Crystal record: Mn2CoNiSi2 (P-3m1)

Mn2CoNiSi2 was modelled from MnCoGe (P63/mmc) by replacing Ge by Si, then making a 2 + 2 superlattice of Co and Ni (0001) planes (on the ordered crystal's own axes).

The geometry is from PBEsol (VASP, 500 eV cutoff) under symmetry constraints. Single-point runs followed with all-electron LDA (FLEUR). Values from the machine-learned potential PET-OMat-S follow a separate relaxation.

Computing times, on virtual CPUs of a shared server
Method | k-points | One run
PBEsol (VASP) | 10×10×4 | not given
LDA (FLEUR) | 10×10×4 | 16 min on 8 CPUs
PET-OMat-S | n/a | under 1 s on 1 CPU
One run is the wall time to compute the 12-atom cell from scratch, at fixed geometry with those k-points, plus any analysis of its bands, orbitals and charges, which differs between methods.

The density of states is a broadened average over interpolated bands, and can be 20% or more from the value at the Fermi level itself. The formation energy's elemental references include antiferromagnetic fcc Mn. The spins were started parallel, and another order may lie lower.

Property | PBEsol | PET-OMat-S | LDA
Formation energy (eV/atom) | −0.492 | −0.443 | n/a
Spin moment per atom (μB) | 0.79 | n/a | 0.70
Volume per atom (Å³) | 11.01 | 11.43 | n/a
Bulk modulus (GPa) | n/a | 175 | n/a
Density of states within 0.4 eV of E_F (states/eV per atom) | 0.71 | n/a | 0.81

It has no band gap in PBEsol, and the states at the Fermi level are mainly Mn d and Co d.

At 0 K, PET-OMat-S finds no imaginary vibration in a supercell of 48 atoms.

Trigonal, P-3m1 (No. 164), with a = 3.909 Å, c = 9.985 Å
Mn 1a (0, 0, 0), 1b (0, 0, 1/2), 2c (0, 0, 0.246)
Ni 2d (2/3, 1/3, 0.379)
Co 2d (1/3, 2/3, 0.130)
Si 2d (1/3, 2/3, 0.369), 2d (2/3, 1/3, 0.114)